Relaxed structures: PdNiGeSi

In PdNiGeSi, every Ni atom was replaced by V, Co or Pt. Each began in the structure of PdNiGeSi, and the atoms and the lattice relaxed within its symmetry.

PdCoGeSi (Pm), relaxed in PBEsol:
{"group": "Pm", "cell": {"a": 5.421, "b": 3.289, "c": 6.062, "beta": 90.49}, "sites": [["Co", "1b", 0.5157, 0.5, 0.9479], ["Co", "1b", 0.9964, 0.5, 0.0515], ["Ge", "1a", 0.3131, 0, 0.1515], ["Ge", "1b", 0.1805, 0.5, 0.7007], ["Pd", "1a", 0.5082, 0, 0.561], ["Pd", "1a", 0.9937, 0, 0.4333], ["Si", "1a", 0.8084, 0, 0.8541], ["Si", "1b", 0.684, 0.5, 0.3]]}

PdPtGeSi (Pm), relaxed in PBEsol:
{"group": "Pm", "cell": {"a": 5.688, "b": 3.568, "c": 6.056, "beta": 90.02}, "sites": [["Ge", "1a", 0.3165, 0, 0.1696], ["Ge", "1b", 0.1836, 0.5, 0.6681], ["Pd", "1a", 0.5075, 0, 0.5555], ["Pd", "1a", 0.9857, 0, 0.4438], ["Pt", "1b", 0.5143, 0.5, 0.9363], ["Pt", "1b", 0.993, 0.5, 0.062], ["Si", "1a", 0.817, 0, 0.8341], ["Si", "1b", 0.6823, 0.5, 0.3306]]}

PdVGeSi (Pm), held on the lattice of PdNiGeSi, relaxed in PBEsol:
{"group": "Pm", "cell": {"a": 5.459, "b": 3.418, "c": 5.919, "beta": 90.44}, "sites": [["Ge", "1a", 0.3212, 0, 0.154], ["Ge", "1b", 0.1754, 0.5, 0.6862], ["Pd", "1a", 0.4937, 0, 0.5691], ["Pd", "1a", 0.9815, 0, 0.4305], ["Si", "1a", 0.8371, 0, 0.8213], ["Si", "1b", 0.6633, 0.5, 0.3336], ["V", "1b", 0.5394, 0.5, 0.9401], ["V", "1b", 0.9884, 0.5, 0.0652]]}
